Relaxed structures: Hg2Zn3S4Se

Films of Hg2Zn3S4Se with (010) faces were cut to different thicknesses. Each has the bulk's composition, and bare surfaces. Indices refer to the conventional cell of the ordered crystal (Imm2). On the tetragonal axes of the simpler crystal in which S and Se aren't told apart, (010) is of the type {100}. The in-plane lattice was held at the bulk's, and all atoms relaxed.

Hg2Zn3S4Se (Imm2), relaxed in PBEsol (Quantum ESPRESSO):
{"group": "Imm2", "cell": {"a": 3.932, "b": 3.953, "c": 28.416}, "sites": [["Hg", "2a", 0, 0, 0.6935], ["Hg", "2a", 0, 0, 0.9043], ["S", "2b", 0, 0.5, 0.0491], ["S", "2b", 0, 0.5, 0.4603], ["S", "2b", 0, 0.5, 0.6378], ["S", "2b", 0, 0.5, 0.8484], ["Se", "2b", 0, 0.5, 0.2546], ["Zn", "2a", 0, 0, 0.0936], ["Zn", "2a", 0, 0, 0.3041], ["Zn", "2a", 0, 0, 0.5043]]}

The (010) surface of Hg2Zn3S4Se (Imm2), 4.0 Å film, relaxed in PBEsol (Quantum ESPRESSO):
20
Lattice="3.9324 0 0 0 28.4156 0 0 0 14.9796" pbc="T T F"
Se 0 6.998 6.127
S 0 18.183 6.076
S 0 12.708 6.188
S 0 23.789 6.413
S 0 1.274 6.818
Zn 1.966 17.26 6.806
Hg 1.966 11.536 7.121
Zn 1.966 22.925 7.225
Hg 1.966 5.766 7.263
Zn 1.966 0.328 7.498
Zn 0 14.536 7.481
Hg 0 19.973 7.717
Zn 0 8.717 7.754
Hg 0 25.744 7.859
Zn 0 3.052 8.174
S 1.966 15.481 8.162
S 1.966 9.581 8.567
S 1.966 26.916 8.791
S 1.966 3.975 8.904
Se 1.966 21.206 8.853

The (010) surface of Hg2Zn3S4Se (Imm2), 5.9 Å film, relaxed in PBEsol (Quantum ESPRESSO):
30
Lattice="3.9324 0 0 0 28.4156 0 0 0 16.9592" pbc="T T F"
Se 0 7.285 6.291
S 0 18.139 6.299
S 0 24.036 6.285
S 0 13.079 6.419
S 0 1.316 6.466
Zn 1.966 23.03 6.843
Hg 1.966 5.761 6.914
Hg 1.966 11.699 6.921
Zn 1.966 17.152 6.885
Zn 1.966 0.28 6.954
Zn 0 2.493 8.48
S 1.966 3.817 8.48
Zn 0 8.4 8.48
S 1.966 9.734 8.48
Zn 0 14.176 8.48
S 1.966 15.505 8.48
Hg 0 19.456 8.48
Se 1.966 21.267 8.48
Hg 0 25.323 8.48
S 1.966 26.988 8.48
Zn 1.966 0.28 10.005
Hg 1.966 5.761 10.045
Hg 1.966 11.699 10.039
Zn 1.966 17.152 10.074
Zn 1.966 23.03 10.117
S 0 1.316 10.493
S 0 13.079 10.54
Se 0 7.285 10.668
S 0 18.139 10.66
S 0 24.036 10.674

The (010) surface of Hg2Zn3S4Se (Imm2), 7.9 Å film, relaxed in PBEsol (Quantum ESPRESSO):
40
Lattice="3.9324 0 0 0 28.4156 0 0 0 18.9388" pbc="T T F"
Se 0 7.227 6.17
S 0 18.03 6.257
S 0 24.001 6.273
S 0 13.077 6.385
S 0 1.329 6.482
Zn 1.966 17.122 6.993
Zn 1.966 23.066 6.968
Zn 1.966 0.368 7.093
Hg 1.966 5.811 7.053
Hg 1.966 11.749 7.054
Hg 0 19.65 8.127
Zn 0 8.517 8.191
Hg 0 25.514 8.246
Zn 0 2.646 8.37
Zn 0 14.227 8.36
S 1.966 9.767 8.501
S 1.966 3.905 8.577
S 1.966 15.514 8.589
Se 1.966 21.34 8.616
S 1.966 27.086 8.613
S 0 1.306 10.349
Se 0 7.133 10.323
S 0 12.878 10.326
S 0 18.113 10.361
S 0 23.975 10.438
Zn 1.966 0.02 10.578
Zn 1.966 16.854 10.569
Hg 1.966 11.307 10.693
Zn 1.966 22.725 10.747
Hg 1.966 5.442 10.812
Zn 0 14.576 11.846
Zn 0 2.914 11.946
Hg 0 20.019 11.886
Hg 0 25.957 11.884
Zn 0 8.859 11.971
S 1.966 15.537 12.457
S 1.966 27.285 12.553
S 1.966 3.822 12.682
S 1.966 9.793 12.665
Se 1.966 21.435 12.769
